Relaxed structures: AlB7N8

In AlB7N8, every Al atom was replaced by Sc, In or Sb. Each began in the structure of AlB7N8, and the atoms and the lattice relaxed within its symmetry.

AlB7N8 (P-6m2), unstable to distortion according to a learned potential, relaxed in PBE+D3(BJ) (VASP):
{"group": "P-6m2", "cell": {"a": 2.61, "c": 26.876}, "sites": [["Al", "1b", 0, 0, 0.5], ["B", "1a", 0, 0, 0], ["B", "2g", 0, 0, 0.1251], ["B", "2g", 0, 0, 0.2502], ["B", "2g", 0, 0, 0.375], ["N", "1c", "1/3", "2/3", 0], ["N", "1d", "1/3", "2/3", 0.5], ["N", "2h", "1/3", "2/3", 0.2502], ["N", "2i", "2/3", "1/3", 0.1251], ["N", "2i", "2/3", "1/3", 0.3749]]}

SbB7N8 (P-6m2), held on the lattice of AlB7N8, relaxed in PBE+D3(BJ) (VASP):
{"group": "P-6m2", "cell": {"a": 2.61, "c": 26.851}, "sites": [["B", "1a", 0, 0, 0], ["B", "2g", 0, 0, 0.1261], ["B", "2g", 0, 0, 0.2521], ["B", "2g", 0, 0, 0.3777], ["N", "1c", "1/3", "2/3", 0], ["N", "1d", "1/3", "2/3", 0.5], ["N", "2h", "1/3", "2/3", 0.2521], ["N", "2i", "2/3", "1/3", 0.1261], ["N", "2i", "2/3", "1/3", 0.3764], ["Sb", "1b", 0, 0, 0.5]]}
